Crystal record: TiTaO4 (Pnc2)

This crystal was built from ScTaO4 (Pc; itself made from ZrO2 by substitution) by replacing Sc by Ti.

PBEsol: plane-wave DFT, gave the structure
PET-OMat-S: machine-learned potential, relaxed for itself

Computing times, on virtual CPUs of a shared Intel Xeon (Granite Rapids) server
Method | k-points | One run
PBEsol | 6×7×6 | 2.8 min on 2 CPUs
HSE06 | 3×4×3 | 5.6 min on 2 CPUs
PET-OMat-S | n/a | under 1 s on 1 CPU
One run is the wall time to compute the 12-atom cell from scratch, at fixed geometry with those k-points, plus any analysis of its bands, orbitals and charges, which differs between methods.

The density of states is a broadened average over interpolated bands, and can be 20% or more from the value at the Fermi level itself. PBEsol often misses the gap of magnetic compounds like this one. Bulk TiTaO4 was computed with parallel spins. At its relaxed geometry under PBEsol, the lower of two antiparallel starts ends about 25 meV per magnetic atom higher, and no other order was tried.

{"space_group": "Pnc2 (No. 30)", "abc_angstrom": [5.042, 4.652, 5.622], "angles": [90, 90, 90], "sites": [["O", "4c", 0.3321, 0.2728, 0.1263], ["O", "4c", 0.1616, 0.7305, 0.373], ["Ti", "2b", 0.5, 0, 0.9062], ["Ta", "2a", 0, 0, 0.5951]]}

Property | PBEsol | PET-OMat-S
Formation energy (eV/atom) | −2.910 | n/a
Spin moment per atom (μB) | 0.16 | n/a
Volume per atom (Å³) | 10.99 | 11.37
Bulk modulus (GPa) | n/a | 202
Density of states within 0.4 eV of E_F (states/eV per atom) | 0.51 | n/a

It has no band gap in PBEsol, and the states at the Fermi level are mainly Ti d and Ta d.

A sample of this composition has been made, with a cell that fits P42/mnm (quoted by Hiroi, 2015).

At 0 K, PET-OMat-S finds no imaginary vibration in a supercell of 48 atoms.